Relaxed structures: AuCl3

Shear strain was applied to AuCl3 between [001] and [010]. The strain is the decrease of the right angle between them, in hundredths of a radian. Only the atoms relaxed in the strained cells.

AuCl3 (P21/c), +1.5% shear strain between [001] and [010], relaxed in r2SCAN+D3(BJ) (VASP) (doubtful: two programs disagree under rev-vdW-DF2):
{"group": "P-1", "cell": {"a": 6.378, "b": 6.473, "c": 10.934, "alpha": 89.66, "beta": 89.14, "gamma": 66.83}, "sites": [["Au", "2i", 0.2388, 0.963, 0.9119], ["Au", "2i", 0.2633, 0.0367, 0.4125], ["Cl", "2i", 0.0217, 0.6662, 0.6703], ["Cl", "2i", 0.0617, 0.7359, 0.9947], ["Cl", "2i", 0.1089, 0.8011, 0.3399], ["Cl", "2i", 0.3961, 0.1989, 0.8394], ["Cl", "2i", 0.4376, 0.2633, 0.4951], ["Cl", "2i", 0.4757, 0.3352, 0.1722]]}

AuCl3 (P21/c), +1.5% shear strain between [001] and [010], relaxed in rev-vdW-DF2 (VASP) (doubtful: two programs disagree under rev-vdW-DF2):
{"group": "P-1", "cell": {"a": 6.423, "b": 6.443, "c": 10.962, "alpha": 89.14, "beta": 89.65, "gamma": 66.11}, "sites": [["Au", "2i", 0.0394, 0.7605, 0.0885], ["Au", "2i", 0.0394, 0.2626, 0.412], ["Cl", "2i", 0.1991, 0.8924, 0.6589], ["Cl", "2i", 0.1998, 0.3968, 0.8405], ["Cl", "2i", 0.2672, 0.4384, 0.4935], ["Cl", "2i", 0.2682, 0.9385, 0.0068], ["Cl", "2i", 0.3433, 0.9774, 0.3267], ["Cl", "2i", 0.3444, 0.4745, 0.1749]]}

AuCl3 (P21/c), +3% shear strain between [001] and [010], relaxed in r2SCAN+D3(BJ) (VASP) (doubtful: two programs disagree under rev-vdW-DF2):
{"group": "P-1", "cell": {"a": 6.379, "b": 6.474, "c": 10.935, "alpha": 89.32, "beta": 88.28, "gamma": 66.83}, "sites": [["Au", "2i", 0.2399, 0.9632, 0.9117], ["Au", "2i", 0.2642, 0.0366, 0.4128], ["Cl", "2i", 0.0207, 0.6667, 0.6691], ["Cl", "2i", 0.0616, 0.7354, 0.9943], ["Cl", "2i", 0.1113, 0.8012, 0.3402], ["Cl", "2i", 0.3986, 0.1994, 0.8394], ["Cl", "2i", 0.4371, 0.2629, 0.4954], ["Cl", "2i", 0.4741, 0.3354, 0.1731]]}

AuCl3 (P21/c), +3% shear strain between [001] and [010], relaxed in rev-vdW-DF2 (VASP) (doubtful: two programs disagree under rev-vdW-DF2):
{"group": "P-1", "cell": {"a": 6.423, "b": 6.443, "c": 10.963, "alpha": 88.28, "beta": 89.3, "gamma": 66.1}, "sites": [["Au", "2i", 0.0392, 0.7595, 0.0887], ["Au", "2i", 0.0392, 0.2636, 0.4124], ["Cl", "2i", 0.1991, 0.8901, 0.6585], ["Cl", "2i", 0.2005, 0.3989, 0.8404], ["Cl", "2i", 0.2668, 0.4381, 0.4936], ["Cl", "2i", 0.2687, 0.9383, 0.0069], ["Cl", "2i", 0.3424, 0.9786, 0.3277], ["Cl", "2i", 0.3445, 0.4727, 0.1756]]}

AuCl3 (P21/c), +4.5% shear strain between [001] and [010], relaxed in r2SCAN+D3(BJ) (VASP) (doubtful: two programs disagree under rev-vdW-DF2):
{"group": "P-1", "cell": {"a": 6.38, "b": 6.474, "c": 10.936, "alpha": 88.98, "beta": 87.42, "gamma": 66.83}, "sites": [["Au", "2i", 0.2412, 0.9631, 0.9116], ["Au", "2i", 0.2651, 0.0366, 0.4133], ["Cl", "2i", 0.0196, 0.6672, 0.668], ["Cl", "2i", 0.0613, 0.7349, 0.9941], ["Cl", "2i", 0.1136, 0.8014, 0.3407], ["Cl", "2i", 0.4014, 0.1995, 0.8395], ["Cl", "2i", 0.4369, 0.2625, 0.4956], ["Cl", "2i", 0.4724, 0.3361, 0.1737]]}

AuCl3 (P21/c), +4.5% shear strain between [001] and [010], relaxed in rev-vdW-DF2 (VASP) (doubtful: two programs disagree under rev-vdW-DF2):
{"group": "P-1", "cell": {"a": 6.423, "b": 6.444, "c": 10.965, "alpha": 87.42, "beta": 88.95, "gamma": 66.1}, "sites": [["Au", "2i", 0.0393, 0.7583, 0.0888], ["Au", "2i", 0.0393, 0.2645, 0.4128], ["Cl", "2i", 0.1988, 0.8882, 0.6579], ["Cl", "2i", 0.2007, 0.4014, 0.8403], ["Cl", "2i", 0.2663, 0.4381, 0.4937], ["Cl", "2i", 0.2692, 0.9384, 0.0071], ["Cl", "2i", 0.3419, 0.9798, 0.3286], ["Cl", "2i", 0.3452, 0.4709, 0.1761]]}
